CuAgB2F10 (P4)

CuAgB2F10 was derived from AgBF5 (P4/n) by replacing 50% of the Ag by Cu in an ordered pattern.

How was it computed?
We optimised the atoms and lattice with plane-wave r2SCAN in VASP, keeping the symmetry. We then ran PBEsol+SOC (VASP) on the result. For comparison we relaxed it with PBEsol (GPAW) and the machine-learned potential SevenNet-l3i5.

Computing times, on virtual CPUs of a shared Intel Xeon server
Method | k-points | One run
r2SCAN (VASP) | 5×5×8 | not given
r2SCAN (GPAW) | 5×5×8 | 13 min on 8 CPUs
PBEsol (GPAW) | 5×5×8 | 19 min on 8 CPUs
PBEsol+SOC (VASP) | 5×5×8 | not given
v2-sregTM (VASP) | 5×5×8 | not given
SCAN (VASP) | 5×5×8 | not given
HSEsol (VASP) | 3×3×5 | not given
HSE06 (VASP) | 3×3×5 | not given
SevenNet-l3i5 | n/a | 1.3 s on 1 CPU
One run is the wall time to compute the 14-atom cell from scratch, at fixed geometry with those k-points, plus any analysis of its bands, orbitals and charges, which differs between methods.

r2SCAN tends to overstate a metal's moments. The density of states is a broadened average over interpolated bands, and can be 20% or more from the value at the Fermi level itself. The spins were started parallel, and another order may lie lower. A review of the runs doubts the spin moment per atom from HSEsol (VASP) and HSE06 (VASP), as the k-mesh, or the interpolation on it, may be too coarse.

Where are the atoms?
The crystal is tetragonal, P4 (No. 75), with a = 6.486 Å, c = 3.902 Å. Its sites are B 2c (0, 1/2, 0.002); F 1b (1/2, 1/2, 0.698), 1a (0, 0, 0.303), 4d (0.074, 0.340, 0.793), 4d (0.431, 0.167, 0.205); Cu 1b (1/2, 1/2, 0.199); Ag 1a (0, 0, 0.803).

What is known of its stability?
At 0 K, SevenNet-l3i5 finds it unstable against strain.

What does the calculation predict?
Property | r2SCAN | PBEsol | PBEsol+SOC | SevenNet-l3i5
Formation energy (eV/atom) | −2.380 | −2.144 | n/a | −2.194
Spin moment per atom (μB) | 0.07 | 0.07 | 0.07 | n/a
Volume per atom (Å³) | 11.73 | 11.95 | n/a | 12.59
Density of states within 0.4 eV of E_F (states/eV per atom) | 0.08 | 0.33 | 0.33 | n/a

It has no band gap in r2SCAN, and the states at the Fermi level are mainly Ag d, Cu d and F p. In GPAW, r2SCAN converged to another spin state.